Relaxed structures: NaMnSb

One point defect at a time was put into NaMnSb: Sb-on-Na antisite; Mn vacancy. The perfect cell has 24 atoms. Its lattice was held, and the atoms relaxed.

A neutral Sb-on-Na antisite in NaMnSb (P4/nmm), 24-atom cell, spin-polarized, relaxed in PBEsol (VASP):
24
Lattice="0 0 -6.0957 -6.0957 0 0 3.0479 14.7923 3.0479" pbc="T T T"
Sb -4.572 1.5 -4.572
Na -1.524 2.529 -4.572
Sb -4.572 5.469 -4.572
Sb -1.524 5.762 -4.572
Mn -3.109 7.383 -3.109
Mn 0.061 7.383 -3.109
Mn -3.053 14.744 -3.053
Mn 0.006 14.744 -3.053
Sb -1.524 1.565 -1.524
Na -4.572 2.529 -1.524
Na -1.524 4.783 -1.524
Sb -4.572 5.762 -1.524
Sb -1.524 8.853 -1.524
Na 1.524 9.964 -1.524
Na -1.524 12.214 -1.524
Sb 1.524 13.15 -1.524
Mn -3.053 14.744 0.006
Mn 0.006 14.744 0.006
Mn -3.109 7.383 0.061
Mn 0.061 7.383 0.061
Sb 1.524 9.115 1.524
Na -1.524 9.964 1.524
Na 1.524 12.276 1.524
Sb -1.524 13.15 1.524

A neutral Mn vacancy in NaMnSb (P4/nmm), 24-atom cell, spin-polarized, relaxed in PBEsol (VASP):
{"group": "I-42m", "cell": {"a": 6.096, "c": 29.585}, "sites": [["Mn", "2b", 0, 0, 0.5], ["Mn", "4c", 0, 0.5, 0], ["Mn", "4d", 0, 0.5, 0.25], ["Mn", "4e", 0, 0, 0.2499], ["Na", "8i", 0.248, 0.248, 0.4163], ["Na", "8i", 0.2495, 0.2495, 0.1613], ["Sb", "8i", 0.2428, 0.2428, 0.0496], ["Sb", "8i", 0.2497, 0.2497, 0.3043]]}
